Relaxed structures: In7Sb7S7PTe13

A second P atom was put on Te sites at different distances from the first, in P-doped InSbSTe2. All runs used one cell of 35 atoms, in which the atoms and the lattice relaxed.

In7Sb7S7PTe13 (R3), relaxed in r2SCAN+D3(BJ):
{"group": "R3", "cell": {"a": 10.789, "c": 29.545}, "sites": [["In", "3a", 0, 0, 0.8958], ["In", "9b", 0.0403, 0.2351, 0.5621], ["In", "9b", 0.1422, 0.7127, 0.8964], ["P", "3a", 0, 0, 0.0591], ["S", "3a", 0, 0, 0.282], ["S", "9b", 0.0504, 0.2414, 0.9481], ["S", "9b", 0.152, 0.7233, 0.2813], ["Sb", "3a", 0, 0, 0.6755], ["Sb", "9b", 0.053, 0.2414, 0.3427], ["Sb", "9b", 0.156, 0.7093, 0.6782], ["Te", "3a", 0, 0, 0.5062], ["Te", "9b", 0.0452, 0.2334, 0.1729], ["Te", "9b", 0.0498, 0.2411, 0.735], ["Te", "9b", 0.1428, 0.7168, 0.5086], ["Te", "9b", 0.143, 0.7188, 0.0685]]}

In7Sb7S7PTe13 (R3), relaxed in rVV10:
{"group": "R3", "cell": {"a": 11.043, "c": 29.371}, "sites": [["In", "3a", 0, 0, 0.7513], ["In", "9b", 0.0378, 0.2356, 0.4176], ["In", "9b", 0.1413, 0.7126, 0.7526], ["P", "3a", 0, 0, 0.9192], ["S", "3a", 0, 0, 0.1394], ["S", "9b", 0.0503, 0.2421, 0.805], ["S", "9b", 0.1514, 0.7241, 0.1384], ["Sb", "3a", 0, 0, 0.5341], ["Sb", "9b", 0.0533, 0.2413, 0.2012], ["Sb", "9b", 0.1564, 0.7095, 0.5371], ["Te", "3a", 0, 0, 0.361], ["Te", "9b", 0.0444, 0.2309, 0.0268], ["Te", "9b", 0.05, 0.2409, 0.5949], ["Te", "9b", 0.1429, 0.7173, 0.3629], ["Te", "9b", 0.143, 0.7191, 0.9286]]}

In7Sb7S7P2Te12 (P1), close pair, relaxed in r2SCAN+D3(BJ) (doubtful: the cells may differ in a second way, such as a distortion that only some of them made, so their differences needn't come from the stated change):
35
Lattice="-10.4564 -3.2535 -0.1456 8.6045 -7.1993 0.3314 -6.1547 1.1177 9.5535" pbc="T T T"
S -5.93 -3.229 0.015
S -4.361 -6.765 0.099
S -2.306 -3.208 0.078
S -0.038 -6.763 0.231
S 2.007 -3.307 0.173
S 4.114 -6.942 0.277
S 8.267 -7.015 0.369
In -4.132 -4.566 1.598
In -1.734 -8.22 1.803
In 4.543 -4.906 1.907
In 0.223 -4.722 1.923
In -1.736 -1.365 1.882
In 2.633 -8.306 1.976
In -8.422 -4.898 2.029
Te -8.266 -2.23 2.936
Te -2.101 -5.822 3.266
P -0.021 -2.559 3.264
Te -3.927 -9.31 3.407
Te -6.134 -5.776 3.356
Te -4.081 -2.268 3.369
Te 2.29 -5.879 3.486
Te -10.241 -3.487 6.144
Te -6.07 -3.551 6.236
Te -4.064 -0.02 6.201
Te -1.823 -3.615 6.274
Te 0.475 -7.155 6.36
Te -3.933 -7.069 6.395
P -8.021 -6.973 6.554
Sb -8.065 -4.778 7.926
Sb -12.333 -4.568 7.87
Sb -10.278 -1.168 7.923
Sb -6.102 -1.176 7.875
Sb -6.127 -8.06 7.957
Sb 0.489 -4.829 8.033
Sb -3.838 -4.742 8.047

In7Sb7S7P2Te12 (P1), close pair, relaxed in rVV10 (doubtful: the cells may differ in a second way, such as a distortion that only some of them made, so their differences needn't come from the stated change):
35
Lattice="-10.7185 -3.3195 -0.1542 8.8304 -7.3776 0.3398 -6.3021 1.1473 9.4682" pbc="T T T"
S -6.106 -3.281 0.006
S -4.48 -6.9 0.094
S 2.047 -3.377 0.143
S -2.364 -3.292 0.073
S -0.014 -6.934 0.247
S 4.216 -7.095 0.273
S 8.511 -7.193 0.396
In -4.247 -4.677 1.62
In -1.717 -8.431 1.848
In 4.705 -5.046 1.935
In -1.751 -1.416 1.897
In 2.702 -8.481 2.008
In -8.627 -5.002 2.021
In 0.234 -4.845 1.966
Te -8.446 -2.29 3.008
Te -2.153 -5.972 3.315
P 0.003 -2.619 3.309
Te -6.316 -5.928 3.413
Te -4.177 -2.315 3.402
Te -3.998 -9.546 3.463
Te 2.367 -5.992 3.574
Te -10.482 -3.586 5.998
Te -6.216 -3.624 6.102
Te -4.162 -0.012 6.065
Te 0.486 -7.314 6.221
Te -1.845 -3.708 6.154
Te -4.019 -7.236 6.257
P -8.22 -7.118 6.399
Sb -6.283 -8.224 7.832
Sb -8.273 -4.88 7.802
Sb -12.652 -4.661 7.767
Sb -10.548 -1.197 7.801
Sb -6.254 -1.189 7.772
Sb 0.511 -4.934 7.919
Sb -3.927 -4.852 7.95

In7Sb7S7P2Te12 (P1), middle pair, relaxed in r2SCAN+D3(BJ) (doubtful: the cells may differ in a second way, such as a distortion that only some of them made, so their differences needn't come from the stated change):
35
Lattice="-9.9855 -3.6211 -0.1822 8.0379 -7.3922 -0.1523 -5.9405 1.5263 9.7142" pbc="T T T"
S -4.209 -7.198 -0.235
S 3.891 -7.841 -0.111
S -0.062 -7.639 -0.135
S -5.947 -3.964 -0.088
S 1.964 -3.951 -0.097
S -1.986 -3.67 0.049
S 0.077 -0.452 0.026
In -3.998 -4.755 1.515
In -1.975 -1.308 1.516
In 2.018 -8.495 1.611
In 0.039 -4.604 1.586
In 3.987 -4.592 1.578
In -7.952 -4.436 1.7
In -1.574 -8.468 1.816
Te -3.928 -9.783 2.595
Te 2.052 -6.073 3.077
Te -1.946 -6.019 3.1
P -7.785 -2.367 3.105
Te -6.016 -6.04 3.154
Te -3.928 -2.468 3.273
Te 0.086 -2.376 3.308
Te -9.887 -3.422 6.044
Te -3.956 -7.083 6.051
Te -5.941 -3.467 6.061
Te 0.079 -6.96 6.203
Te -1.881 -3.413 6.223
Te -3.997 0.399 6.188
P -7.951 -7.051 6.325
Sb -6.065 -8.194 7.692
Sb -7.926 -4.811 7.666
Sb -3.96 -4.608 7.823
Sb -11.87 -4.486 7.843
Sb 0.162 -4.512 7.913
Sb -5.89 -0.877 7.943
Sb -10.003 -0.872 7.994

In7Sb7S7P2Te12 (P1), middle pair, relaxed in rVV10 (doubtful: the cells may differ in a second way, such as a distortion that only some of them made, so their differences needn't come from the stated change):
35
Lattice="-10.1939 -3.7279 -0.178 8.1891 -7.5651 -0.1438 -6.058 1.5462 9.6389" pbc="T T T"
S 3.96 -7.988 -0.086
S -0.077 -7.774 -0.143
S -6.062 -4.103 -0.089
S 0.053 -0.422 0.031
S -2.062 -3.796 0.065
In 2.03 -8.643 1.649
In -4.099 -4.803 1.611
In 0.028 -4.718 1.604
In 4.082 -4.738 1.602
In -2.017 -1.286 1.556
In -8.122 -4.505 1.693
In -1.683 -8.657 1.796
Te -4.024 -10.034 2.758
P -7.983 -2.389 3.114
Te -6.172 -6.211 3.191
Te -1.997 -6.173 3.168
Te 2.074 -6.192 3.178
Te 0.113 -2.426 3.35
Te -4.028 -2.471 3.356
Te -4.05 -7.3 5.917
Te -10.075 -3.509 5.939
Te 0.07 -7.208 6.037
Te -6.073 -3.56 5.966
Te -1.917 -3.527 6.064
Te -4.046 0.357 6.103
P -8.118 -7.255 6.198
Sb -6.202 -8.418 7.598
Sb -8.089 -4.984 7.604
Sb -12.106 -4.668 7.733
Sb -4.024 -4.749 7.739
Sb 0.16 -4.629 7.816
Sb -6.035 -0.944 7.834
Sb -10.189 -0.945 7.871
S -10.28 -6.017 9.397
S -4.048 -2.552 9.532

In7Sb7S7P2Te12 (R3), far pair, relaxed in r2SCAN+D3(BJ):
{"group": "R3", "cell": {"a": 10.714, "c": 29.46}, "sites": [["In", "3a", 0, 0, 0.2444], ["In", "9b", 0.0488, 0.8091, 0.9117], ["In", "9b", 0.1495, 0.4496, 0.2534], ["P", "3a", 0, 0, 0.0827], ["P", "3a", 0, 0, 0.6313], ["S", "3a", 0, 0, 0.8611], ["S", "9b", 0.0615, 0.8147, 0.5275], ["S", "9b", 0.1416, 0.4255, 0.8614], ["Sb", "3a", 0, 0, 0.4669], ["Sb", "9b", 0.0377, 0.8187, 0.1304], ["Sb", "9b", 0.1454, 0.4238, 0.4669], ["Te", "9b", 0.0495, 0.8114, 0.3017], ["Te", "9b", 0.0505, 0.8108, 0.7391], ["Te", "9b", 0.1429, 0.4271, 0.0742], ["Te", "9b", 0.1493, 0.4368, 0.6383]]}

In7Sb7S7P2Te12 (R3), far pair, relaxed in rVV10:
{"group": "R3", "cell": {"a": 11.099, "c": 28.843}, "sites": [["In", "3a", 0, 0, 0.1032], ["In", "9b", 0.0433, 0.8061, 0.7694], ["In", "9b", 0.1468, 0.46, 0.1188], ["P", "3a", 0, 0, 0.498], ["P", "3a", 0, 0, 0.9382], ["S", "3a", 0, 0, 0.7174], ["S", "9b", 0.0721, 0.8246, 0.3857], ["S", "9b", 0.1564, 0.423, 0.7159], ["Sb", "3a", 0, 0, 0.3182], ["Sb", "9b", 0.0343, 0.8162, 0.9866], ["Sb", "9b", 0.1432, 0.4209, 0.3215], ["Te", "9b", 0.0509, 0.809, 0.5925], ["Te", "9b", 0.0541, 0.8122, 0.1594], ["Te", "9b", 0.1424, 0.4279, 0.9257], ["Te", "9b", 0.1514, 0.4451, 0.4995]]}

InSbSTe2 (R3), relaxed in r2SCAN+D3(BJ):
{"group": "R3", "cell": {"a": 10.937, "c": 29.244}, "sites": [["In", "3a", 0, 0, 0.1051], ["In", "9b", 0.0476, 0.8094, 0.7717], ["In", "9b", 0.1431, 0.4285, 0.1051], ["S", "3a", 0, 0, 0.7169], ["S", "9b", 0.0473, 0.8093, 0.3836], ["S", "9b", 0.143, 0.4288, 0.717], ["Sb", "3a", 0, 0, 0.3252], ["Sb", "9b", 0.0477, 0.8097, 0.992], ["Sb", "9b", 0.1429, 0.4287, 0.3252], ["Te", "3a", 0, 0, 0.4914], ["Te", "3a", 0, 0, 0.9327], ["Te", "9b", 0.0475, 0.8095, 0.1581], ["Te", "9b", 0.0476, 0.8096, 0.5995], ["Te", "9b", 0.1428, 0.4285, 0.4913], ["Te", "9b", 0.1428, 0.4286, 0.9328]]}

InSbSTe2 (R3), relaxed in rVV10:
{"group": "R3", "cell": {"a": 11.201, "c": 28.989}, "sites": [["In", "3a", 0, 0, 0.8209], ["In", "9b", 0.0476, 0.8096, 0.4876], ["In", "9b", 0.1428, 0.4286, 0.8209], ["S", "3a", 0, 0, 0.4315], ["S", "9b", 0.0477, 0.8096, 0.0982], ["S", "9b", 0.1428, 0.4285, 0.4315], ["Sb", "3a", 0, 0, 0.0377], ["Sb", "9b", 0.0476, 0.8095, 0.7043], ["Sb", "9b", 0.1428, 0.4285, 0.0377], ["Te", "3a", 0, 0, 0.2089], ["Te", "3a", 0, 0, 0.6439], ["Te", "9b", 0.0476, 0.8095, 0.3105], ["Te", "9b", 0.0477, 0.8095, 0.8755], ["Te", "9b", 0.1429, 0.4286, 0.6438], ["Te", "9b", 0.1429, 0.4286, 0.2089]]}
